Relaxed structures: TaWMo

In TaWMo, every Mo atom was replaced by Ti, Co, Nb or Ru. Each began in the structure of TaWMo, and the atoms and the lattice relaxed within its symmetry.

TaWMo (P3m1), unstable to distortion according to a learned potential, relaxed in PBE (VASP):
{"group": "P3m1", "cell": {"a": 3.039, "c": 6.441}, "sites": [["Mo", "1a", 0, 0, 0.0087], ["Ta", "1c", "2/3", "1/3", 0.6677], ["W", "1b", "1/3", "2/3", 0.3236]]}

TaWTi (P3m1), unstable to distortion according to a learned potential, relaxed in PBE (VASP):
{"group": "P3m1", "cell": {"a": 3.073, "c": 6.442}, "sites": [["Ta", "1c", "2/3", "1/3", 0.6516], ["Ti", "1a", 0, 0, 0.0161], ["W", "1b", "1/3", "2/3", 0.3322]]}

TaWCo (P3m1), held on the lattice of TaWMo, spin-polarized, relaxed in PBE (VASP):
{"group": "P3m1", "cell": {"a": 3.039, "c": 6.441}, "sites": [["Co", "1a", 0, 0, 0.0049], ["Ta", "1c", "2/3", "1/3", 0.6846], ["W", "1b", "1/3", "2/3", 0.3105]]}
